Computed properties of Cu2Ag (C2/m)

Cu2Ag was modelled from Cu2In (P63/mmc) by replacing In by Ag, then relaxing it anew from a structure of space group C2/m.

How was it computed?
VASP relaxed the cell in r2SCAN, with PBE PAW potentials (Cu, Ag), a 500 eV cutoff, Gaussian smearing of 0.1 eV. A copy was also relaxed with the machine-learned potential PET-OMat-S.

Computing times, on virtual CPUs of a shared Intel Xeon server
Method | k-points | One run
r2SCAN (VASP) | 12×12×6 | not given
r2SCAN (GPAW) | 12×12×6 | 8.5 min on 8 CPUs
TM (VASP) | 12×12×6 | not given
PET-OMat-S | n/a | under 1 s on 1 CPU
One run is the wall time to compute the 6-atom cell from scratch, at fixed geometry with those k-points, plus any analysis of its bands, orbitals and charges, which differs between methods.

The density of states is a broadened average over interpolated bands, and can be 20% or more from the value at the Fermi level itself. The k-mesh alone can make changes of about 3% in the density of states, so its trend here is hardly resolved.

Where are the atoms?
The crystal is monoclinic (C2/m). Its primitive cell in extended XYZ format, in Å:
6
Lattice="0 -2.7726 0 -4.6882 1.3863 0.0233 2.3113 0 -6.2216" pbc="T T T"
Cu -2.695 -1.386 -4.704
Cu 0.318 0 -1.494
Cu -1.343 -1.386 -0.268
Cu -1.034 0 -5.93
Ag -0.118 -1.386 -3.802
Ag -2.259 0 -2.397

What does the calculation predict?
Method | Formation energy (eV/atom) | Volume per atom (Å³) | Bulk modulus (GPa) | Density of states at E_F (states/eV per atom)
r2SCAN | 0.084 | 13.45 | n/a | 0.28
PET-OMat-S | 0.069 | 13.82 | 119 | n/a

It has no band gap in r2SCAN.

What is known of its stability?
At 0 K, PET-OMat-S finds no imaginary vibration in a supercell of 24 atoms. In r2SCAN it is unstable against its elements.